Relaxed structures: Ba2Si

Biaxial strain was applied to Ba2Si in the (001) plane. Positive strain is tensile. The atoms and the rest of the lattice relaxed, so that the only stress is the imposed one.

Ba2Si (Fm-3m), relaxed in PBEsol (Quantum ESPRESSO):
{"group": "Fm-3m", "cell": {"a": 7.832}, "sites": [["Ba", "8c", 0.25, 0.25, 0.25], ["Si", "4a", 0, 0, 0]]}

Ba2Si (Fm-3m), -1.5% biaxial strain in the (001) plane, relaxed in PBEsol (Quantum ESPRESSO):
{"group": "I4/mmm", "cell": {"a": 5.456, "c": 7.885}, "sites": [["Ba", "4d", 0, 0.5, 0.25], ["Si", "2a", 0, 0, 0]]}

Ba2Si (Fm-3m), -0.75% biaxial strain in the (001) plane, relaxed in PBEsol (Quantum ESPRESSO):
{"group": "I4/mmm", "cell": {"a": 5.497, "c": 7.861}, "sites": [["Ba", "4d", 0, 0.5, 0.25], ["Si", "2a", 0, 0, 0]]}

Ba2Si (Fm-3m), +0.75% biaxial strain in the (001) plane, relaxed in PBEsol (Quantum ESPRESSO):
{"group": "I4/mmm", "cell": {"a": 5.58, "c": 7.801}, "sites": [["Ba", "4d", 0, 0.5, 0.25], ["Si", "2a", 0, 0, 0]]}

Ba2Si (Fm-3m), +1.5% biaxial strain in the (001) plane, relaxed in PBEsol (Quantum ESPRESSO):
{"group": "I4/mmm", "cell": {"a": 5.622, "c": 7.776}, "sites": [["Ba", "4d", 0, 0.5, 0.25], ["Si", "2a", 0, 0, 0]]}

Ba2Si (Fm-3m), +1.5% biaxial strain in the (001) plane, other dimensions held, relaxed in PBEsol (Quantum ESPRESSO):
{"group": "I4/mmm", "cell": {"a": 5.622, "c": 7.833}, "sites": [["Ba", "4d", 0, 0.5, 0.25], ["Si", "2a", 0, 0, 0]]}
